Relaxed structures: IrRhZnAl

Films of IrRhZnAl with (110) faces were cut to different thicknesses. Each has the bulk's composition, and bare surfaces. The in-plane lattice was held at the bulk's, and all atoms relaxed.

IrRhZnAl (F-43m), relaxed in r2SCAN+SOC (our DFT code):
{"group": "F-43m", "cell": {"a": 5.975}, "sites": [["Al", "4d", 0.25, 0.25, 0.75], ["Ir", "4b", 0, 0, 0.5], ["Rh", "4a", 0, 0, 0], ["Zn", "4c", 0.25, 0.25, 0.25]]}

The (110) surface of IrRhZnAl (F-43m), 4.2 Å film, relaxed in r2SCAN (our DFT code):
8
Lattice="5.9743 0 0 0 4.2245 0 0 0 15.1068" pbc="T T F"
Zn 4.516 0 6.321
Al 1.45 0 6.513
Rh 2.974 2.112 6.542
Ir 0.02 2.112 6.633
Ir 3.007 0 8.474
Rh 5.962 0 8.565
Al 4.438 2.112 8.594
Zn 1.529 2.112 8.786

The (110) surface of IrRhZnAl (F-43m), 4.2 Å film, relaxed in PBEsol (VASP):
8
Lattice="5.9629 0 0 0 4.2164 0 0 0 15.1068" pbc="T T F"
Zn 4.505 0 6.3
Al 1.451 0 6.48
Ir 0.015 2.108 6.647
Rh 2.973 2.108 6.563
Ir 2.996 0 8.46
Rh 5.955 0 8.544
Al 4.433 2.108 8.627
Zn 1.523 2.108 8.807

The (110) surface of IrRhZnAl (F-43m), 4.2 Å film, relaxed in r2SCAN+SOC (our DFT code):
8
Lattice="5.9749 0 0 0 4.2249 0 0 0 15.1068" pbc="T T F"
Zn 4.52 0 6.314
Al 1.446 0 6.506
Rh 2.975 2.112 6.543
Ir 0.02 2.112 6.636
Ir 3.008 0 8.471
Rh 5.963 0 8.564
Al 4.434 2.112 8.601
Zn 1.533 2.112 8.792

The (110) surface of IrRhZnAl (F-43m), 4.2 Å film, relaxed in optB88-vdW (CP2K):
8
Lattice="6.0465 0 0 0 4.2755 0 0 0 15.1068" pbc="T T F"
Zn 4.581 0 6.232
Al 1.455 0 6.475
Rh 3.001 2.138 6.53
Ir 0.032 2.138 6.657
Ir 3.055 0 8.45
Rh 6.025 0 8.577
Al 4.478 2.138 8.631
Zn 1.558 2.138 8.875

The (110) surface of IrRhZnAl (F-43m), 6.3 Å film, relaxed in r2SCAN (our DFT code):
12
Lattice="5.9743 0 0 0 4.2245 0 0 0 17.2136" pbc="T T F"
Zn 4.484 0 6.326
Al 1.483 0 6.542
Rh 3.003 2.112 6.563
Ir 5.961 2.112 6.597
Ir 3.016 0 8.607
Rh 5.948 0 8.607
Zn 1.51 2.112 8.607
Al 4.471 2.112 8.607
Ir 5.961 2.112 10.617
Al 1.483 0 10.671
Rh 3.003 2.112 10.65
Zn 4.484 0 10.888

The (110) surface of IrRhZnAl (F-43m), 6.3 Å film, relaxed in PBEsol (VASP):
12
Lattice="5.9629 0 0 0 4.2164 0 0 0 17.2136" pbc="T T F"
Zn 4.474 0 6.323
Al 1.483 0 6.533
Rh 2.999 2.108 6.57
Ir 5.947 2.108 6.6
Ir 3.008 0 8.607
Rh 5.938 0 8.607
Zn 1.504 2.108 8.607
Al 4.463 2.108 8.607
Rh 2.999 2.108 10.643
Ir 5.947 2.108 10.614
Al 1.483 0 10.68
Zn 4.474 0 10.89

The (110) surface of IrRhZnAl (F-43m), 6.3 Å film, relaxed in r2SCAN+SOC (our DFT code):
12
Lattice="5.9749 0 0 0 4.2249 0 0 0 17.2136" pbc="T T F"
Zn 4.485 0 6.326
Al 1.482 0 6.541
Rh 3.003 2.112 6.566
Ir 5.962 2.112 6.589
Ir 3.016 0 8.607
Rh 5.95 0 8.607
Zn 1.506 2.112 8.607
Al 4.476 2.112 8.607
Rh 3.003 2.112 10.647
Ir 5.962 2.112 10.625
Al 1.482 0 10.673
Zn 4.485 0 10.888

The (110) surface of IrRhZnAl (F-43m), 6.3 Å film, relaxed in optB88-vdW (CP2K):
12
Lattice="6.0465 0 0 0 4.2755 0 0 0 17.2136" pbc="T T F"
Zn 4.54 0 6.227
Al 1.499 0 6.512
Rh 3.042 2.138 6.542
Ir 6.034 2.138 6.578
Ir 3.057 0 8.607
Rh 6.011 0 8.607
Zn 1.526 2.138 8.607
Al 4.527 2.138 8.607
Ir 6.034 2.138 10.636
Al 1.499 0 10.701
Rh 3.042 2.138 10.672
Zn 4.54 0 10.987

The (110) surface of IrRhZnAl (F-43m), 8.4 Å film, relaxed in r2SCAN (our DFT code):
16
Lattice="5.9743 0 0 0 4.2245 0 0 0 19.3205" pbc="T T F"
Zn 4.488 0 6.33
Al 1.47 0 6.514
Rh 3.005 2.112 6.563
Ir 5.956 2.112 6.593
Ir 3.003 0 8.597
Rh 5.966 0 8.622
Zn 1.499 2.112 8.61
Al 4.484 2.112 8.629
Al 1.497 0 10.691
Zn 4.486 0 10.71
Ir 0.016 2.112 10.723
Rh 2.979 2.112 10.699
Ir 2.969 0 12.728
Rh 0.018 0 12.758
Al 4.457 2.112 12.806
Zn 1.501 2.112 12.99

The (110) surface of IrRhZnAl (F-43m), 8.4 Å film, relaxed in PBEsol (VASP):
16
Lattice="5.9629 0 0 0 4.2164 0 0 0 19.3205" pbc="T T F"
Zn 4.479 0 6.321
Al 1.468 0 6.5
Rh 3.003 2.108 6.577
Ir 5.941 2.108 6.602
Ir 2.998 0 8.59
Rh 5.954 0 8.617
Zn 1.495 2.108 8.62
Al 4.476 2.108 8.642
Al 1.494 0 10.678
Zn 4.477 0 10.7
Ir 0.016 2.108 10.73
Rh 2.973 2.108 10.704
Rh 0.022 0 12.743
Ir 2.959 0 12.718
Al 4.449 2.108 12.82
Zn 1.498 2.108 13

The (110) surface of IrRhZnAl (F-43m), 8.4 Å film, relaxed in r2SCAN+SOC (our DFT code):
16
Lattice="5.9749 0 0 0 4.2249 0 0 0 19.3205" pbc="T T F"
Zn 4.49 0 6.33
Al 1.468 0 6.513
Rh 3.007 2.112 6.563
Ir 5.956 2.112 6.586
Ir 3.003 0 8.595
Rh 5.967 0 8.624
Zn 1.497 2.112 8.61
Al 4.486 2.112 8.63
Al 1.498 0 10.691
Zn 4.485 0 10.711
Ir 0.016 2.112 10.725
Rh 2.979 2.112 10.697
Ir 2.969 0 12.734
Rh 0.019 0 12.758
Al 4.456 2.112 12.807
Zn 1.502 2.112 12.991

The (110) surface of IrRhZnAl (F-43m), 8.4 Å film, relaxed in optB88-vdW (CP2K):
16
Lattice="6.0465 0 0 0 4.2755 0 0 0 19.3205" pbc="T T F"
Zn 4.541 0 6.192
Al 1.481 0 6.456
Rh 3.043 2.138 6.531
Ir 6.025 2.138 6.565
Ir 3.047 0 8.573
Rh 6.035 0 8.606
Zn 1.518 2.138 8.602
Al 4.542 2.138 8.629
Al 1.519 0 10.691
Zn 4.541 0 10.718
Ir 0.024 2.138 10.748
Rh 3.012 2.138 10.714
Rh 0.02 0 12.79
Ir 3.002 0 12.755
Al 4.504 2.138 12.865
Zn 1.518 2.138 13.129

The (110) surface of IrRhZnAl (F-43m), 10.5 Å film, relaxed in r2SCAN (our DFT code):
20
Lattice="5.9743 0 0 0 4.2245 0 0 0 21.4273" pbc="T T F"
Zn 4.489 0 6.348
Al 1.47 0 6.526
Rh 3.002 2.112 6.553
Ir 5.96 2.112 6.584
Ir 2.998 0 8.603
Rh 5.969 0 8.628
Zn 1.501 2.112 8.609
Al 4.479 2.112 8.605
Al 1.504 0 10.714
Zn 4.475 0 10.714
Ir 0.002 2.112 10.714
Rh 2.99 2.112 10.714
Ir 2.998 0 12.824
Rh 5.969 0 12.799
Zn 1.501 2.112 12.818
Al 4.479 2.112 12.822
Ir 5.96 2.112 14.844
Al 1.47 0 14.901
Rh 3.002 2.112 14.874
Zn 4.489 0 15.079

The (110) surface of IrRhZnAl (F-43m), 10.5 Å film, relaxed in PBEsol (VASP):
20
Lattice="5.9629 0 0 0 4.2164 0 0 0 21.4273" pbc="T T F"
Zn 4.479 0 6.344
Al 1.469 0 6.515
Rh 2.999 2.108 6.568
Ir 5.946 2.108 6.594
Ir 2.991 0 8.603
Rh 5.958 0 8.627
Zn 1.498 2.108 8.616
Al 4.47 2.108 8.615
Al 1.501 0 10.714
Zn 4.467 0 10.714
Ir 0.002 2.108 10.714
Rh 2.984 2.108 10.714
Ir 2.991 0 12.824
Rh 5.958 0 12.8
Zn 1.498 2.108 12.811
Al 4.47 2.108 12.812
Ir 5.946 2.108 14.833
Al 1.469 0 14.912
Rh 2.999 2.108 14.859
Zn 4.479 0 15.084

The (110) surface of IrRhZnAl (F-43m), 10.5 Å film, relaxed in r2SCAN+SOC (our DFT code):
20
Lattice="5.9749 0 0 0 4.2249 0 0 0 21.4273" pbc="T T F"
Zn 4.49 0 6.343
Al 1.469 0 6.522
Rh 3.003 2.112 6.555
Ir 5.962 2.112 6.577
Ir 2.998 0 8.601
Rh 5.969 0 8.627
Zn 1.5 2.112 8.609
Al 4.481 2.112 8.606
Al 1.504 0 10.714
Zn 4.475 0 10.714
Ir 0.001 2.112 10.714
Rh 2.989 2.112 10.714
Ir 2.998 0 12.827
Rh 5.969 0 12.8
Zn 1.5 2.112 12.818
Al 4.481 2.112 12.821
Al 1.469 0 14.905
Rh 3.003 2.112 14.872
Ir 5.962 2.112 14.85
Zn 4.49 0 15.084

The (110) surface of IrRhZnAl (F-43m), 10.5 Å film, relaxed in optB88-vdW (CP2K):
20
Lattice="6.0465 0 0 0 4.2755 0 0 0 21.4273" pbc="T T F"
Zn 4.541 0 6.226
Al 1.482 0 6.456
Rh 3.037 2.138 6.508
Ir 6.034 2.138 6.541
Ir 3.037 0 8.574
Rh 6.039 0 8.603
Zn 1.519 2.138 8.586
Al 4.534 2.138 8.581
Al 1.527 0 10.714
Zn 4.529 0 10.714
Ir 0.003 2.138 10.714
Rh 3.028 2.138 10.714
Rh 6.039 0 12.824
Zn 1.519 2.138 12.841
Al 4.534 2.138 12.847
Ir 3.037 0 12.854
Rh 3.037 2.138 14.92
Ir 6.034 2.138 14.886
Al 1.482 0 14.971
Zn 4.541 0 15.202
